Relaxed structures: CsGdCdSe3

In CsGdCdSe3, one Cd atom in 6 was replaced by Ga or Bi. All runs used one cell of 36 atoms, in which the atoms and the lattice relaxed.

CsGdCdSe3 (Cmcm), spin-polarized, relaxed in HSE06:
{"group": "Cmcm", "cell": {"a": 4.321, "b": 16.245, "c": 11.264}, "sites": [["Cd", "4c", 0, 0.4611, 0.75], ["Cs", "4c", 0, 0.2566, 0.25], ["Gd", "4a", 0, 0, 0], ["Se", "4c", 0, 0.0596, 0.75], ["Se", "8f", 0, 0.3827, 0.5486]]}

Ga substituting for Cd in CsGdCdSe3 (Cmcm), 1 in 6, spin-polarized, relaxed in PBEsol:
{"group": "Amm2", "cell": {"a": 11.074, "b": 12.761, "c": 15.869}, "sites": [["Cd", "2b", 0.5, 0, 0.7941], ["Cd", "4d", 0, 0.1685, 0.3717], ["Cd", "4e", 0.5, 0.167, 0.2955], ["Cs", "2a", 0, 0, 0.5845], ["Cs", "2b", 0.5, 0, 0.0819], ["Cs", "4d", 0, 0.1707, 0.091], ["Cs", "4e", 0.5, 0.1655, 0.5781], ["Ga", "2a", 0, 0, 0.8677], ["Gd", "4c", 0.2493, 0, 0.3341], ["Gd", "8f", 0.2536, 0.1685, 0.8322], ["Se", "2a", 0, 0, 0.2712], ["Se", "2b", 0.5, 0, 0.3957], ["Se", "4c", 0.1814, 0, 0.9497], ["Se", "4c", 0.298, 0, 0.7129], ["Se", "4d", 0, 0.1554, 0.775], ["Se", "4e", 0.5, 0.1652, 0.8976], ["Se", "8f", 0.2019, 0.1678, 0.4538], ["Se", "8f", 0.298, 0.1668, 0.2124]]}

Ga substituting for Cd in CsGdCdSe3 (Cmcm), 1 in 6, spin-polarized, relaxed in r2SCAN:
{"group": "Amm2", "cell": {"a": 11.244, "b": 12.978, "c": 16.091}, "sites": [["Cd", "2b", 0.5, 0, 0.7932], ["Cd", "4d", 0, 0.1672, 0.3725], ["Cd", "4e", 0.5, 0.1665, 0.2934], ["Cs", "2a", 0, 0, 0.5887], ["Cs", "2b", 0.5, 0, 0.0785], ["Cs", "4d", 0, 0.1696, 0.0917], ["Cs", "4e", 0.5, 0.1654, 0.5766], ["Ga", "2a", 0, 0, 0.868], ["Gd", "4c", 0.2488, 0, 0.3339], ["Gd", "8f", 0.2521, 0.169, 0.8328], ["Se", "2a", 0, 0, 0.2741], ["Se", "2b", 0.5, 0, 0.3923], ["Se", "4c", 0.1838, 0, 0.9479], ["Se", "4c", 0.2979, 0, 0.715], ["Se", "4d", 0, 0.1585, 0.7793], ["Se", "4e", 0.5, 0.1661, 0.8938], ["Se", "8f", 0.202, 0.1669, 0.4526], ["Se", "8f", 0.298, 0.1665, 0.2139]]}

Bi substituting for Cd in CsGdCdSe3 (Cmcm), 1 in 6, spin-polarized, relaxed in PBEsol:
{"group": "Amm2", "cell": {"a": 11.043, "b": 13.001, "c": 15.901}, "sites": [["Bi", "2a", 0, 0, 0.8446], ["Cd", "2b", 0.5, 0, 0.7976], ["Cd", "4d", 0, 0.1585, 0.3778], ["Cd", "4e", 0.5, 0.1638, 0.2977], ["Cs", "2a", 0, 0, 0.5892], ["Cs", "2b", 0.5, 0, 0.0791], ["Cs", "4d", 0, 0.161, 0.0837], ["Cs", "4e", 0.5, 0.167, 0.5803], ["Gd", "4c", 0.2506, 0, 0.3351], ["Gd", "8f", 0.2524, 0.1727, 0.8322], ["Se", "2a", 0, 0, 0.2729], ["Se", "2b", 0.5, 0, 0.3988], ["Se", "4c", 0.1985, 0, 0.953], ["Se", "4c", 0.2945, 0, 0.7171], ["Se", "4d", 0, 0.1922, 0.7644], ["Se", "4e", 0.5, 0.1674, 0.896], ["Se", "8f", 0.2047, 0.166, 0.4552], ["Se", "8f", 0.299, 0.1638, 0.2145]]}

Bi substituting for Cd in CsGdCdSe3 (Cmcm), 1 in 6, spin-polarized, relaxed in r2SCAN:
{"group": "Amm2", "cell": {"a": 11.211, "b": 13.1, "c": 16.246}, "sites": [["Bi", "2a", 0, 0, 0.8383], ["Cd", "2b", 0.5, 0, 0.7936], ["Cd", "4d", 0, 0.1581, 0.3808], ["Cd", "4e", 0.5, 0.1651, 0.296], ["Cs", "2a", 0, 0, 0.5903], ["Cs", "2b", 0.5, 0, 0.0759], ["Cs", "4d", 0, 0.1591, 0.0848], ["Cs", "4e", 0.5, 0.1685, 0.5779], ["Gd", "4c", 0.2512, 0, 0.3348], ["Gd", "8f", 0.2489, 0.169, 0.8334], ["Se", "2a", 0, 0, 0.2773], ["Se", "2b", 0.5, 0, 0.3953], ["Se", "4c", 0.1989, 0, 0.9547], ["Se", "4c", 0.2946, 0, 0.7181], ["Se", "4d", 0, 0.1952, 0.7666], ["Se", "4e", 0.5, 0.166, 0.8918], ["Se", "8f", 0.2048, 0.1663, 0.4537], ["Se", "8f", 0.2985, 0.1651, 0.2175]]}
